Crystal record: TaNbAs4 (P2/m)

TaNbAs4 was modelled from NbAs2 (C2/m) by relaxing it anew from a structure of space group C2, then making a 1 + 1 superlattice of Nb and Ta (010) planes.

How was it computed?
Structure relaxed by r2SCAN in the program VASP. Relaxed separately: PBEsol (VASP), the machine-learned potential MACE-MPA-0 and LAK (VASP).

Computing times, on virtual CPUs of a shared Intel Xeon server
Method | k-points | One run
r2SCAN (VASP) | 7×4×3 | not given
r2SCAN (GPAW) | 7×4×3 | 16 min on 8 CPUs
PBEsol (VASP) | 7×4×3 | not given
LAK (VASP) | 7×4×3 | not given
HSE06 (VASP) | 4×2×2 | not given
MACE-MPA-0 | n/a | under 1 s on 1 CPU
One run is the wall time to compute the 12-atom cell from scratch, at fixed geometry with those k-points, plus any analysis of its bands, orbitals and charges, which differs between methods.

Where are the atoms?
The crystal is monoclinic, P2/m (No. 10), with a = 7.818 Å, b = 3.419 Å, c = 8.742 Å, β = 111.3°. Its sites are As 2m (0.112, 0, 0.140), 2n (0.389, 1/2, 0.359), 2m (0.200, 0, 0.595), 2n (0.700, 1/2, 0.094); Ta 2m (0.461, 0, 0.158); Nb 2n (0.039, 1/2, 0.342).

What does the calculation predict?
Formation energy (eV/atom): r2SCAN gives −0.579, PBEsol gives −0.556, MACE-MPA-0 gives −0.510, LAK gives −0.469
Volume per atom (Å³): r2SCAN gives 18.14, PBEsol gives 17.71, MACE-MPA-0 gives 18.15, LAK gives 18.73
Bulk modulus (GPa): MACE-MPA-0 gives 143

It has no band gap in r2SCAN.

What is known of its stability?
At 0 K, MACE-MPA-0 finds no imaginary vibration in a supercell of 48 atoms.